Relaxed structures: Hf2S

A uniaxial stress strained Hf2S along [11-20]. Positive strain is tensile. The atoms and the rest of the lattice relaxed, so that the only stress is the imposed one.

Hf2S (P63/mmc), relaxed in optPBE-vdW (VASP):
{"group": "P6_3/mmc", "cell": {"a": 3.39, "c": 11.854}, "sites": [["Hf", "4f", "1/3", "2/3", 0.099], ["S", "2b", 0, 0, 0.25]]}

Hf2S (P63/mmc), -1.2% uniaxial strain along [11-20], relaxed in r2SCAN (our DFT code):
{"group": "Cmcm", "cell": {"a": 3.341, "b": 5.882, "c": 11.768}, "sites": [["Hf", "8f", 0, 0.335, 0.1001], ["S", "4c", 0, 0.0032, 0.25]]}

Hf2S (P63/mmc), -1.2% uniaxial strain along [11-20], relaxed in PBEsol (our DFT code):
{"group": "Cmcm", "cell": {"a": 3.307, "b": 5.818, "c": 11.697}, "sites": [["Hf", "8f", 0, 0.3351, 0.1013], ["S", "4c", 0, 0.0035, 0.25]]}

Hf2S (P63/mmc), -1.2% uniaxial strain along [11-20], relaxed in LDA (GPAW):
{"group": "Cmcm", "cell": {"a": 3.278, "b": 5.769, "c": 11.621}, "sites": [["Hf", "8f", 0, 0.3351, 0.101], ["S", "4c", 0, 0.0036, 0.25]]}

Hf2S (P63/mmc), -1.2% uniaxial strain along [11-20], relaxed in optPBE-vdW (VASP):
{"group": "Cmcm", "cell": {"a": 3.349, "b": 5.893, "c": 11.889}, "sites": [["Hf", "8f", 0, 0.3348, 0.0989], ["S", "4c", 0, 0.003, 0.25]]}

Hf2S (P63/mmc), -1.2% uniaxial strain along [11-20], relaxed in HSE06 (our DFT code):
{"group": "Cmcm", "cell": {"a": 3.339, "b": 5.872, "c": 11.787}, "sites": [["Hf", "8f", 0, 0.3349, 0.1005], ["S", "4c", 0, 0.003, 0.25]]}

Hf2S (P63/mmc), +1.2% uniaxial strain along [11-20], relaxed in r2SCAN (our DFT code):
{"group": "Cmcm", "cell": {"a": 3.423, "b": 5.834, "c": 11.709}, "sites": [["Hf", "8f", 0, 0.3317, 0.6004], ["S", "4c", 0, 0.0032, 0.25]]}

Hf2S (P63/mmc), +1.2% uniaxial strain along [11-20], relaxed in PBEsol (our DFT code):
{"group": "Cmcm", "cell": {"a": 3.387, "b": 5.774, "c": 11.628}, "sites": [["Hf", "8f", 0, 0.3316, 0.6016], ["S", "4c", 0, 0.0036, 0.25]]}

Hf2S (P63/mmc), +1.2% uniaxial strain along [11-20], relaxed in LDA (GPAW):
{"group": "Cmcm", "cell": {"a": 3.358, "b": 5.726, "c": 11.549}, "sites": [["Hf", "8f", 0, 0.3316, 0.6013], ["S", "4c", 0, 0.0036, 0.25]]}

Hf2S (P63/mmc), +1.2% uniaxial strain along [11-20], relaxed in optPBE-vdW (VASP):
{"group": "Cmcm", "cell": {"a": 3.43, "b": 5.849, "c": 11.82}, "sites": [["Hf", "8f", 0, 0.3319, 0.5992], ["S", "4c", 0, 0.003, 0.25]]}

Hf2S (P63/mmc), +1.2% uniaxial strain along [11-20], relaxed in HSE06 (our DFT code):
{"group": "Cmcm", "cell": {"a": 3.42, "b": 5.835, "c": 11.725}, "sites": [["Hf", "8f", 0, 0.3318, 0.6007], ["S", "4c", 0, 0.003, 0.25]]}

Hf2S (P63/mmc), +2.4% uniaxial strain along [11-20], relaxed in r2SCAN (our DFT code):
{"group": "Cmcm", "cell": {"a": 3.463, "b": 5.809, "c": 11.679}, "sites": [["Hf", "8f", 0, 0.33, 0.6005], ["S", "4c", 0, 0.0064, 0.25]]}

Hf2S (P63/mmc), +2.4% uniaxial strain along [11-20], relaxed in PBEsol (our DFT code):
{"group": "Cmcm", "cell": {"a": 3.427, "b": 5.751, "c": 11.595}, "sites": [["Hf", "8f", 0, 0.3298, 0.6016], ["S", "4c", 0, 0.0072, 0.25]]}

Hf2S (P63/mmc), +2.4% uniaxial strain along [11-20], relaxed in LDA (GPAW):
{"group": "Cmcm", "cell": {"a": 3.398, "b": 5.702, "c": 11.514}, "sites": [["Hf", "8f", 0, 0.3298, 0.6014], ["S", "4c", 0, 0.0073, 0.25]]}

Hf2S (P63/mmc), +2.4% uniaxial strain along [11-20], relaxed in optPBE-vdW (VASP):
{"group": "Cmcm", "cell": {"a": 3.471, "b": 5.825, "c": 11.785}, "sites": [["Hf", "8f", 0, 0.3304, 0.5993], ["S", "4c", 0, 0.0062, 0.25]]}

Hf2S (P63/mmc), +2.4% uniaxial strain along [11-20], relaxed in HSE03 (our DFT code):
{"group": "Cmcm", "cell": {"a": 3.462, "b": 5.817, "c": 11.699}, "sites": [["Hf", "8f", 0, 0.3303, 0.6008], ["S", "4c", 0, 0.006, 0.25]]}

Hf2S (P63/mmc), +2.4% uniaxial strain along [11-20], relaxed in HSE06 (our DFT code):
{"group": "Cmcm", "cell": {"a": 3.461, "b": 5.811, "c": 11.696}, "sites": [["Hf", "8f", 0, 0.3302, 0.6007], ["S", "4c", 0, 0.0061, 0.25]]}

Hf2S (P63/mmc), +2.4% uniaxial strain along [11-20], relaxed in AM05 (SIESTA):
{"group": "Cmcm", "cell": {"a": 3.422, "b": 5.743, "c": 11.61}, "sites": [["Hf", "8f", 0, 0.3297, 0.6015], ["S", "4c", 0, 0.0073, 0.25]]}

Hf2S (P63/mmc), +2.4% uniaxial strain along [11-20], other dimensions held, relaxed in r2SCAN (our DFT code):
{"group": "Cmcm", "cell": {"a": 3.463, "b": 5.858, "c": 11.737}, "sites": [["Hf", "8f", 0, 0.331, 0.6004], ["S", "4c", 0, 0.0045, 0.25]]}

Hf2S (P63/mmc), +2.4% uniaxial strain along [11-20], other dimensions held, relaxed in PBEsol (our DFT code):
{"group": "Cmcm", "cell": {"a": 3.427, "b": 5.797, "c": 11.662}, "sites": [["Hf", "8f", 0, 0.3308, 0.6017], ["S", "4c", 0, 0.0052, 0.25]]}

Hf2S (P63/mmc), +2.4% uniaxial strain along [11-20], other dimensions held, relaxed in LDA (GPAW):
{"group": "Cmcm", "cell": {"a": 3.398, "b": 5.747, "c": 11.585}, "sites": [["Hf", "8f", 0, 0.3308, 0.6014], ["S", "4c", 0, 0.0053, 0.25]]}

Hf2S (P63/mmc), +2.4% uniaxial strain along [11-20], other dimensions held, relaxed in optPBE-vdW (VASP):
{"group": "Cmcm", "cell": {"a": 3.471, "b": 5.871, "c": 11.856}, "sites": [["Hf", "8f", 0, 0.3312, 0.5991], ["S", "4c", 0, 0.0044, 0.25]]}

Hf2S (P63/mmc), +2.4% uniaxial strain along [11-20], other dimensions held, relaxed in HSE06 (our DFT code):
{"group": "Cmcm", "cell": {"a": 3.461, "b": 5.854, "c": 11.756}, "sites": [["Hf", "8f", 0, 0.331, 0.6007], ["S", "4c", 0, 0.0045, 0.25]]}
